Relaxed structures: FeAl5Cd

In FeAl5Cd, every Al atom was replaced by Si, Ga, In or Sn. Each began in the structure of FeAl5Cd, and the atoms and the lattice relaxed within its symmetry.

FeAl5Cd (Ama2), relaxed in optPBE-vdW (VASP):
{"group": "Ama2", "cell": {"a": 8.782, "b": 6.706, "c": 7.726}, "sites": [["Al", "4a", 0, 0, 0.176], ["Al", "4a", 0, 0, 0.8338], ["Al", "4b", 0.25, 0.2729, 0.812], ["Al", "8c", 0.098, 0.1426, 0.4988], ["Cd", "4b", 0.25, 0.2921, 0.1729], ["Fe", "4b", 0.25, 0.4427, 0.5077]]}

FeCdSi5 (Ama2), unstable to distortion according to a learned potential, relaxed in PBEsol (VASP):
{"group": "Ama2", "cell": {"a": 7.178, "b": 7.478, "c": 7.952}, "sites": [["Cd", "4b", 0.25, 0.2864, 0.1856], ["Fe", "4b", 0.25, 0.3625, 0.5343], ["Si", "4a", 0, 0, 0.1868], ["Si", "4a", 0, 0, 0.8808], ["Si", "4b", 0.25, 0.2232, 0.7875], ["Si", "8c", 0.0267, 0.1609, 0.4625]]}

FeCdSi5 (Ama2), unstable to distortion according to a learned potential, relaxed in optPBE-vdW (VASP):
{"group": "Ama2", "cell": {"a": 7.193, "b": 7.618, "c": 8.293}, "sites": [["Cd", "4b", 0.25, 0.3045, 0.1824], ["Fe", "4b", 0.25, 0.3574, 0.5383], ["Si", "4a", 0, 0, 0.1897], ["Si", "4a", 0, 0, 0.8942], ["Si", "4b", 0.25, 0.2226, 0.7871], ["Si", "8c", 0.0273, 0.1597, 0.4541]]}

FeCdGa5 (Ama2), relaxed in optPBE-vdW (VASP):
{"group": "Ama2", "cell": {"a": 8.887, "b": 6.848, "c": 7.84}, "sites": [["Cd", "4b", 0.25, 0.2844, 0.1728], ["Fe", "4b", 0.25, 0.4316, 0.5126], ["Ga", "4a", 0, 0, 0.1739], ["Ga", "4a", 0, 0, 0.8356], ["Ga", "4b", 0.25, 0.2568, 0.8135], ["Ga", "8c", 0.0993, 0.1313, 0.4958]]}

FeCdIn5 (Ama2), spin-polarized, unstable to distortion according to a learned potential, relaxed in PBEsol (VASP):
{"group": "Ama2", "cell": {"a": 9.509, "b": 7.375, "c": 8.623}, "sites": [["Cd", "4b", 0.25, 0.2678, 0.1838], ["Fe", "4b", 0.25, 0.4463, 0.4997], ["In", "4a", 0, 0, 0.1674], ["In", "4a", 0, 0, 0.8229], ["In", "4b", 0.25, 0.273, 0.8312], ["In", "8c", 0.0978, 0.1424, 0.4975]]}

FeCdIn5 (Ama2), spin-polarized, unstable to distortion according to a learned potential, relaxed in optPBE-vdW (VASP):
{"group": "Ama2", "cell": {"a": 9.667, "b": 7.736, "c": 8.99}, "sites": [["Cd", "4b", 0.25, 0.2659, 0.1841], ["Fe", "4b", 0.25, 0.4495, 0.4955], ["In", "4a", 0, 0, 0.1668], ["In", "4a", 0, 0, 0.8204], ["In", "4b", 0.25, 0.2765, 0.8366], ["In", "8c", 0.0941, 0.148, 0.4983]]}

FeCdSn5 (Ama2), relaxed in PBEsol (VASP):
{"group": "Ama2", "cell": {"a": 6.708, "b": 9.525, "c": 10.206}, "sites": [["Cd", "4b", 0.25, 0.2443, 0.2545], ["Fe", "4b", 0.25, 0.3444, 0.5077], ["Sn", "4a", 0, 0, 0.1588], ["Sn", "4a", 0, 0, 0.8683], ["Sn", "4b", 0.25, 0.2232, 0.7326], ["Sn", "8c", 0.0263, 0.346, 0.989]]}

FeCdSn5 (Ama2), relaxed in optPBE-vdW (VASP):
{"group": "Ama2", "cell": {"a": 6.885, "b": 9.772, "c": 10.43}, "sites": [["Cd", "4b", 0.25, 0.2442, 0.2532], ["Fe", "4b", 0.25, 0.3437, 0.5074], ["Sn", "4a", 0, 0, 0.1586], ["Sn", "4a", 0, 0, 0.8697], ["Sn", "4b", 0.25, 0.223, 0.7326], ["Sn", "8c", 0.026, 0.3461, 0.9892]]}

FeCdGa5 (Ama2), held on the lattice of FeAl5Cd, relaxed in r2SCAN (VASP):
{"group": "Ama2", "cell": {"a": 8.667, "b": 6.595, "c": 7.644}, "sites": [["Cd", "4b", 0.25, 0.2865, 0.1737], ["Fe", "4b", 0.25, 0.4357, 0.5105], ["Ga", "4a", 0, 0, 0.1753], ["Ga", "4a", 0, 0, 0.8366], ["Ga", "4b", 0.25, 0.2584, 0.8118], ["Ga", "8c", 0.1008, 0.1298, 0.496]]}

FeCdGa5 (Ama2), held on the lattice of FeAl5Cd, relaxed in PBEsol (VASP):
{"group": "Ama2", "cell": {"a": 8.667, "b": 6.605, "c": 7.637}, "sites": [["Cd", "4b", 0.25, 0.2874, 0.174], ["Fe", "4b", 0.25, 0.4367, 0.5099], ["Ga", "4a", 0, 0, 0.1748], ["Ga", "4a", 0, 0, 0.835], ["Ga", "4b", 0.25, 0.2621, 0.8138], ["Ga", "8c", 0.0996, 0.1322, 0.4962]]}

FeCdGa5 (Ama2), held on the lattice of FeAl5Cd, relaxed in optPBE-vdW (VASP):
{"group": "Ama2", "cell": {"a": 8.782, "b": 6.707, "c": 7.727}, "sites": [["Cd", "4b", 0.25, 0.2869, 0.1731], ["Fe", "4b", 0.25, 0.4351, 0.5111], ["Ga", "4a", 0, 0, 0.1753], ["Ga", "4a", 0, 0, 0.8348], ["Ga", "4b", 0.25, 0.2602, 0.8138], ["Ga", "8c", 0.0995, 0.1316, 0.4959]]}
